Relaxed structures: Pt5S3Se6Te

In Pt5S3Se6Te, every Pt atom was replaced by Ge, Mo, Sn or Hf. Each began in the structure of Pt5S3Se6Te, and the atoms and the lattice relaxed within its symmetry.

Pt5S3Se6Te (P3m1), relaxed in rev-vdW-DF2 (VASP):
{"group": "P3m1", "cell": {"a": 3.761, "c": 24.563}, "sites": [["Pt", "1a", 0, 0, 0.2002], ["Pt", "1a", 0, 0, 0.4038], ["Pt", "1a", 0, 0, 0.597], ["Pt", "1a", 0, 0, 0.801], ["Pt", "1a", 0, 0, 0.9943], ["S", "1b", "1/3", "2/3", 0.451], ["S", "1c", "2/3", "1/3", 0.1529], ["S", "1c", "2/3", "1/3", 0.9452], ["Se", "1b", "1/3", "2/3", 0.2531], ["Se", "1b", "1/3", "2/3", 0.65], ["Se", "1b", "1/3", "2/3", 0.854], ["Se", "1c", "2/3", "1/3", 0.3513], ["Se", "1c", "2/3", "1/3", 0.5439], ["Se", "1c", "2/3", "1/3", 0.748], ["Te", "1b", "1/3", "2/3", 0.0543]]}

Hf5S3Se6Te (P3m1), relaxed in r2SCAN+rVV10 (VASP):
{"group": "P3m1", "cell": {"a": 3.729, "c": 30.924}, "sites": [["Hf", "1a", 0, 0, 0.2013], ["Hf", "1a", 0, 0, 0.4042], ["Hf", "1a", 0, 0, 0.5979], ["Hf", "1a", 0, 0, 0.7991], ["Hf", "1a", 0, 0, 0.9911], ["S", "1b", "1/3", "2/3", 0.4483], ["S", "1c", "2/3", "1/3", 0.157], ["S", "1c", "2/3", "1/3", 0.9486], ["Se", "1b", "1/3", "2/3", 0.2526], ["Se", "1b", "1/3", "2/3", 0.6485], ["Se", "1b", "1/3", "2/3", 0.8498], ["Se", "1c", "2/3", "1/3", 0.3529], ["Se", "1c", "2/3", "1/3", 0.5473], ["Se", "1c", "2/3", "1/3", 0.7486], ["Te", "1b", "1/3", "2/3", 0.0527]]}

Sn5S3Se6Te (P3m1), held on the lattice of Pt5S3Se6Te, relaxed in rev-vdW-DF2 (VASP):
{"group": "P3m1", "cell": {"a": 3.761, "c": 24.563}, "sites": [["S", "1b", "1/3", "2/3", 0.4616], ["S", "1c", "2/3", "1/3", 0.1442], ["S", "1c", "2/3", "1/3", 0.9341], ["Se", "1b", "1/3", "2/3", 0.2644], ["Se", "1b", "1/3", "2/3", 0.6597], ["Se", "1b", "1/3", "2/3", 0.8624], ["Se", "1c", "2/3", "1/3", 0.3429], ["Se", "1c", "2/3", "1/3", 0.5344], ["Se", "1c", "2/3", "1/3", 0.7371], ["Sn", "1a", 0, 0, 0.202], ["Sn", "1a", 0, 0, 0.4054], ["Sn", "1a", 0, 0, 0.5966], ["Sn", "1a", 0, 0, 0.8], ["Sn", "1a", 0, 0, 0.9912], ["Te", "1b", "1/3", "2/3", 0.0638]]}
